Relaxed structures: In4Sn

In In4Sn, one Sn atom in 6 was replaced by Mg, Al or Pb. All runs used one cell of 30 atoms, in which the atoms and the lattice relaxed.

In4Sn (C2/m), relaxed in PBEsol (doubtful: the k-mesh, or the interpolation on it, may be too coarse):
{"group": "C2/m", "cell": {"a": 9.333, "b": 9.175, "c": 6.334, "beta": 90.36}, "sites": [["In", "4i", 0.0837, 0.5, 0.7045], ["In", "4i", 0.0853, 0, 0.2974], ["In", "8j", 0.2493, 0.1678, 0.7094], ["Sn", "4g", 0, 0.2491, 0]]}

In4Sn (C2/m), relaxed in r2SCAN (doubtful: the k-mesh, or the interpolation on it, may be too coarse):
{"group": "C2/m", "cell": {"a": 9.486, "b": 9.158, "c": 6.412, "beta": 90.61}, "sites": [["In", "4i", 0.0807, 0, 0.2956], ["In", "4i", 0.0891, 0.5, 0.6971], ["In", "8j", 0.2485, 0.1694, 0.7115], ["Sn", "4g", 0, 0.2543, 0]]}

Mg substituting for Sn in In4Sn (C2/m), 1 in 6, relaxed in PBEsol (doubtful: the k-mesh, or the interpolation on it, may be too coarse):
{"group": "C2", "cell": {"a": 16.105, "b": 8.877, "c": 11.306, "beta": 93.75}, "sites": [["In", "4c", 0.0113, 0.9233, 0.2644], ["In", "4c", 0.015, 0.5735, 0.2667], ["In", "4c", 0.0315, 0.2507, 0.6273], ["In", "4c", 0.0506, 0.2404, 0.13], ["In", "4c", 0.0926, 0.7516, 0.5308], ["In", "4c", 0.1556, 0.0777, 0.4068], ["In", "4c", 0.1562, 0.4184, 0.4138], ["In", "4c", 0.1604, 0.7537, 0.0505], ["In", "4c", 0.1623, 0.0763, 0.9345], ["In", "4c", 0.1697, 0.4299, 0.9419], ["In", "4c", 0.1954, 0.7506, 0.3087], ["In", "4c", 0.2425, 0.2543, 0.1886], ["Mg", "2a", 0, 0.9271, 0], ["Sn", "2a", 0, 0.5627, 0], ["Sn", "4c", 0.1678, 0.4911, 0.6789], ["Sn", "4c", 0.1695, 0.0137, 0.6722]]}

Mg substituting for Sn in In4Sn (C2/m), 1 in 6, relaxed in r2SCAN (doubtful: the k-mesh, or the interpolation on it, may be too coarse):
{"group": "C2", "cell": {"a": 16.314, "b": 8.914, "c": 11.406, "beta": 93.17}, "sites": [["In", "4c", 0.0091, 0.9306, 0.2628], ["In", "4c", 0.0121, 0.5769, 0.2644], ["In", "4c", 0.0272, 0.2536, 0.629], ["In", "4c", 0.0582, 0.237, 0.1245], ["In", "4c", 0.0917, 0.7552, 0.5342], ["In", "4c", 0.1538, 0.4226, 0.4097], ["In", "4c", 0.1546, 0.0765, 0.4051], ["In", "4c", 0.1601, 0.7471, 0.0452], ["In", "4c", 0.1648, 0.0688, 0.9325], ["In", "4c", 0.1718, 0.4261, 0.9367], ["In", "4c", 0.1903, 0.7519, 0.3036], ["In", "4c", 0.246, 0.2551, 0.1963], ["Mg", "2a", 0, 0.925, 0], ["Sn", "2a", 0, 0.5542, 0], ["Sn", "4c", 0.168, 0.4866, 0.6734], ["Sn", "4c", 0.1699, 0.0224, 0.6684]]}

Al substituting for Sn in In4Sn (C2/m), 1 in 6, relaxed in PBEsol (doubtful: the k-mesh, or the interpolation on it, may be too coarse):
{"group": "C2", "cell": {"a": 15.297, "b": 9.508, "c": 11.018, "beta": 90.94}, "sites": [["Al", "2a", 0, 0.998, 0], ["In", "4c", 0.0069, 0.9077, 0.25], ["In", "4c", 0.0095, 0.5871, 0.2642], ["In", "4c", 0.0543, 0.2382, 0.1459], ["In", "4c", 0.0549, 0.2521, 0.6243], ["In", "4c", 0.0988, 0.7485, 0.5052], ["In", "4c", 0.1184, 0.7611, 0.0329], ["In", "4c", 0.1367, 0.0779, 0.3958], ["In", "4c", 0.1412, 0.4103, 0.3962], ["In", "4c", 0.1719, 0.0924, 0.9289], ["In", "4c", 0.1866, 0.4271, 0.9337], ["In", "4c", 0.2127, 0.7475, 0.2801], ["In", "4c", 0.2461, 0.7513, 0.8209], ["Sn", "2a", 0, 0.5003, 0], ["Sn", "4c", 0.1723, 0.9902, 0.6611], ["Sn", "4c", 0.1751, 0.5093, 0.6614]]}

Al substituting for Sn in In4Sn (C2/m), 1 in 6, relaxed in r2SCAN (doubtful: the k-mesh, or the interpolation on it, may be too coarse):
{"group": "C2", "cell": {"a": 15.463, "b": 9.624, "c": 11.051, "beta": 90.45}, "sites": [["Al", "2a", 0, 0.9975, 0], ["In", "4c", 0.0123, 0.0829, 0.7449], ["In", "4c", 0.015, 0.4099, 0.7353], ["In", "4c", 0.0546, 0.7496, 0.3791], ["In", "4c", 0.0587, 0.7619, 0.8526], ["In", "4c", 0.0996, 0.249, 0.499], ["In", "4c", 0.1132, 0.239, 0.9598], ["In", "4c", 0.1429, 0.589, 0.6062], ["In", "4c", 0.1438, 0.9206, 0.6027], ["In", "4c", 0.1745, 0.9157, 0.0657], ["In", "4c", 0.1857, 0.5763, 0.0649], ["In", "4c", 0.2209, 0.2517, 0.7227], ["In", "4c", 0.2418, 0.2517, 0.1768], ["Sn", "2a", 0, 0.5044, 0], ["Sn", "4c", 0.1686, 0.4891, 0.338], ["Sn", "4c", 0.1698, 0.0125, 0.3359]]}

Pb substituting for Sn in In4Sn (C2/m), 1 in 6, relaxed in PBEsol (doubtful: the k-mesh, or the interpolation on it, may be too coarse):
{"group": "C2", "cell": {"a": 15.815, "b": 9.082, "c": 11.412, "beta": 92.15}, "sites": [["In", "4c", 0.0147, 0.5825, 0.2619], ["In", "4c", 0.0173, 0.9213, 0.267], ["In", "4c", 0.041, 0.25, 0.6211], ["In", "4c", 0.0751, 0.2552, 0.166], ["In", "4c", 0.0953, 0.7511, 0.5078], ["In", "4c", 0.125, 0.7467, 0.0466], ["In", "4c", 0.1558, 0.4214, 0.4051], ["In", "4c", 0.1569, 0.0839, 0.4078], ["In", "4c", 0.1774, 0.4125, 0.928], ["In", "4c", 0.1855, 0.0771, 0.9307], ["In", "4c", 0.2098, 0.7495, 0.2904], ["In", "4c", 0.2353, 0.7481, 0.8268], ["Pb", "2a", 0, 0.0111, 0], ["Sn", "2a", 0, 0.4921, 0], ["Sn", "4c", 0.1644, 0.9947, 0.669], ["Sn", "4c", 0.1649, 0.5042, 0.6673]]}

Pb substituting for Sn in In4Sn (C2/m), 1 in 6, relaxed in r2SCAN (doubtful: the k-mesh, or the interpolation on it, may be too coarse):
{"group": "C2", "cell": {"a": 15.995, "b": 9.077, "c": 11.587, "beta": 92.53}, "sites": [["In", "4c", 0.0132, 0.5816, 0.2609], ["In", "4c", 0.0146, 0.9221, 0.2669], ["In", "4c", 0.0405, 0.2504, 0.6207], ["In", "4c", 0.0743, 0.2542, 0.1661], ["In", "4c", 0.0948, 0.7505, 0.5068], ["In", "4c", 0.1279, 0.7459, 0.0462], ["In", "4c", 0.1549, 0.4226, 0.406], ["In", "4c", 0.1563, 0.0816, 0.4071], ["In", "4c", 0.177, 0.4159, 0.928], ["In", "4c", 0.1839, 0.0766, 0.9282], ["In", "4c", 0.2078, 0.7497, 0.2897], ["In", "4c", 0.2375, 0.7492, 0.8269], ["Pb", "2a", 0, 0.0069, 0], ["Sn", "2a", 0, 0.4934, 0], ["Sn", "4c", 0.1659, 0.5042, 0.6676], ["Sn", "4c", 0.166, 0.9954, 0.6669]]}
